Relaxed structures: Ge5STe4

In Ge5STe4, every Ge atom was replaced by Cd or Sn. Each began in the structure of Ge5STe4, and the atoms and the lattice relaxed within its symmetry.

Ge5STe4 (R-3m), unstable to distortion according to a learned potential, relaxed in PBEsol (VASP):
{"group": "R-3m", "cell": {"a": 4.102, "c": 49.943}, "sites": [["Ge", "3b", 0, 0, 0.5], ["Ge", "6c", 0, 0, 0.0971], ["Ge", "6c", 0, 0, 0.3059], ["S", "3a", 0, 0, 0], ["Te", "6c", 0, 0, 0.2014], ["Te", "6c", 0, 0, 0.3956]]}

Cd5STe4 (R-3m), unstable to distortion according to a learned potential, relaxed in r2SCAN (VASP):
{"group": "R-3m", "cell": {"a": 4.21, "c": 51.955}, "sites": [["Cd", "3b", 0, 0, 0.5], ["Cd", "6c", 0, 0, 0.0972], ["Cd", "6c", 0, 0, 0.3051], ["S", "3a", 0, 0, 0], ["Te", "6c", 0, 0, 0.2013], ["Te", "6c", 0, 0, 0.3962]]}

Cd5STe4 (R-3m), unstable to distortion according to a learned potential, relaxed in PBEsol (VASP):
{"group": "R-3m", "cell": {"a": 4.141, "c": 51.624}, "sites": [["Cd", "3b", 0, 0, 0.5], ["Cd", "6c", 0, 0, 0.0971], ["Cd", "6c", 0, 0, 0.3054], ["S", "3a", 0, 0, 0], ["Te", "6c", 0, 0, 0.2013], ["Te", "6c", 0, 0, 0.3963]]}

Sn5STe4 (R-3m), held on the lattice of Ge5STe4, relaxed in r2SCAN (VASP):
{"group": "R-3m", "cell": {"a": 4.148, "c": 50.528}, "sites": [["S", "3a", 0, 0, 0], ["Sn", "3b", 0, 0, 0.5], ["Sn", "6c", 0, 0, 0.0967], ["Sn", "6c", 0, 0, 0.3065], ["Te", "6c", 0, 0, 0.2016], ["Te", "6c", 0, 0, 0.395]]}

Sn5STe4 (R-3m), held on the lattice of Ge5STe4, relaxed in PBEsol (VASP):
{"group": "R-3m", "cell": {"a": 4.102, "c": 49.955}, "sites": [["S", "3a", 0, 0, 0], ["Sn", "3b", 0, 0, 0.5], ["Sn", "6c", 0, 0, 0.0965], ["Sn", "6c", 0, 0, 0.3069], ["Te", "6c", 0, 0, 0.2017], ["Te", "6c", 0, 0, 0.3947]]}
